Relaxed structures: NbRu6Al5

Films of NbRu6Al5 with (001) faces were cut to different thicknesses. Each has the bulk's composition, and bare surfaces. Indices refer to the conventional cell of the ordered crystal (Immm). On the cubic axes of the simpler crystal in which Al and Nb aren't told apart, (001) is of the type {110}. The in-plane lattice was held at the bulk's, and all atoms relaxed.

NbRu6Al5 (Immm), relaxed in PBEsol:
{"group": "Immm", "cell": {"a": 4.256, "b": 6.016, "c": 12.727}, "sites": [["Al", "2d", 0, 0.5, 0], ["Al", "4i", 0, 0, 0.3316], ["Al", "4j", 0, 0.5, 0.3353], ["Nb", "2a", 0, 0, 0], ["Ru", "4h", 0, 0.2423, 0.5], ["Ru", "8l", 0, 0.2537, 0.1684]]}

The (001) surface of NbRu6Al5 (Immm), 6.4 Å film, relaxed in r2SCAN:
12
Lattice="6.0314 0.001 0 -0.0007 4.2709 0 0 0 17.2886" pbc="T T F"
Al 3.016 0 6.513
Ru 1.48 2.136 6.546
Ru 4.551 2.136 6.546
Al 0 0 6.571
Ru 1.489 0 8.644
Ru 4.543 0.001 8.644
Al 0 2.135 8.644
Nb 3.015 2.136 8.644
Al 0 0 10.717
Ru 1.48 2.136 10.743
Ru 4.551 2.136 10.743
Al 3.016 0 10.776

The (001) surface of NbRu6Al5 (Immm), 6.4 Å film, relaxed in PBEsol:
12
Lattice="6.0165 0.001 0 -0.0007 4.2557 0 0 0 17.2886" pbc="T T F"
Al 0 0 6.548
Al 3.008 0 6.5
Ru 1.477 2.128 6.566
Ru 4.539 2.129 6.566
Ru 1.484 0 8.644
Ru 4.532 0.001 8.644
Al 0 2.128 8.644
Nb 3.008 2.128 8.644
Al 0 0 10.741
Ru 1.477 2.128 10.723
Ru 4.539 2.129 10.723
Al 3.008 0 10.788

The (001) surface of NbRu6Al5 (Immm), 12.7 Å film, relaxed in r2SCAN:
24
Lattice="6.0314 0.001 0 -0.0007 4.2709 0 0 0 23.6521" pbc="T T F"
Al 3.016 0 6.509
Ru 1.487 2.136 6.528
Ru 4.543 2.136 6.528
Al 0 0 6.57
Nb 3.015 2.136 8.603
Ru 1.48 0 8.655
Ru 4.551 0.001 8.655
Al 0 2.135 8.652
Al 0 0 10.771
Al 3.016 0 10.758
Ru 1.496 2.136 10.79
Ru 4.535 2.136 10.79
Ru 1.519 0 12.862
Ru 4.512 0.001 12.862
Al 0 2.135 12.894
Al 3.015 2.136 12.881
Nb 0 0 15.049
Al 3.016 0 15
Ru 1.535 2.136 14.997
Ru 4.495 2.136 14.997
Ru 1.528 0 17.124
Ru 4.503 0.001 17.124
Al 0 2.135 17.143
Al 3.015 2.136 17.082

The (001) surface of NbRu6Al5 (Immm), 12.7 Å film, relaxed in PBEsol:
24
Lattice="6.0165 0.001 0 -0.0007 4.2557 0 0 0 23.6521" pbc="T T F"
Al 3.008 0 6.509
Al 0 0 6.557
Ru 1.484 2.128 6.555
Ru 4.532 2.129 6.555
Nb 3.008 2.128 8.61
Ru 1.474 0 8.663
Ru 4.542 0.001 8.663
Al 0 2.128 8.667
Al 0 0 10.774
Al 3.008 0 10.754
Ru 1.493 2.128 10.795
Ru 4.522 2.129 10.795
Ru 1.515 0 12.857
Ru 4.502 0.001 12.857
Al 0 2.128 12.898
Al 3.008 2.128 12.879
Nb 0 0 15.042
Al 3.008 0 14.985
Ru 1.534 2.128 14.989
Ru 4.482 2.129 14.989
Ru 1.524 0 17.097
Ru 4.492 0.001 17.097
Al 0 2.128 17.144
Al 3.008 2.128 17.095

The (001) surface of NbRu6Al5 (Immm), 19.1 Å film, relaxed in r2SCAN:
36
Lattice="6.0314 0.001 0 -0.0007 4.2709 0 0 0 30.0157" pbc="T T F"
Al 3.016 0 6.501
Ru 1.484 2.136 6.52
Ru 4.547 2.136 6.52
Al 0 0 6.56
Ru 1.479 0 8.647
Ru 4.552 0.001 8.647
Al 0 2.135 8.645
Nb 3.015 2.136 8.59
Al 3.016 0 10.742
Al 0 0 10.768
Ru 1.494 2.136 10.779
Ru 4.536 2.136 10.779
Ru 1.526 0 12.855
Ru 4.505 0.001 12.855
Al 0 2.135 12.894
Al 3.015 2.136 12.868
Nb 0 0 15.008
Al 3.016 0 15.008
Ru 1.551 2.136 15.008
Ru 4.479 2.136 15.008
Al 0 2.135 17.122
Al 3.015 2.136 17.148
Ru 1.526 0 17.161
Ru 4.505 0.001 17.161
Al 0 0 19.247
Ru 1.494 2.136 19.237
Ru 4.536 2.136 19.237
Al 3.016 0 19.273
Ru 1.479 0 21.369
Ru 4.552 0.001 21.369
Al 0 2.135 21.371
Nb 3.015 2.136 21.426
Al 0 0 23.456
Al 3.016 0 23.515
Ru 1.484 2.136 23.496
Ru 4.547 2.136 23.496

The (001) surface of NbRu6Al5 (Immm), 19.1 Å film, relaxed in PBEsol:
36
Lattice="6.0165 0.001 0 -0.0007 4.2557 0 0 0 30.0157" pbc="T T F"
Al 3.008 0 6.508
Al 0 0 6.555
Ru 1.481 2.128 6.555
Ru 4.535 2.129 6.555
Nb 3.008 2.128 8.604
Ru 1.474 0 8.663
Ru 4.543 0.001 8.663
Al 0 2.128 8.666
Al 3.008 0 10.749
Al 0 0 10.782
Ru 1.492 2.128 10.79
Ru 4.524 2.129 10.79
Ru 1.523 0 12.861
Ru 4.493 0.001 12.861
Al 0 2.128 12.903
Al 3.008 2.128 12.874
Nb 0 0 15.008
Al 3.008 0 15.008
Ru 1.548 2.128 15.008
Ru 4.468 2.129 15.008
Al 0 2.128 17.113
Al 3.008 2.128 17.141
Ru 1.523 0 17.155
Ru 4.493 0.001 17.155
Al 0 0 19.234
Ru 1.492 2.128 19.226
Ru 4.524 2.129 19.226
Al 3.008 0 19.267
Al 0 2.128 21.35
Ru 1.474 0 21.352
Ru 4.543 0.001 21.352
Nb 3.008 2.128 21.412
Al 0 0 23.461
Al 3.008 0 23.507
Ru 1.481 2.128 23.461
Ru 4.535 2.129 23.461
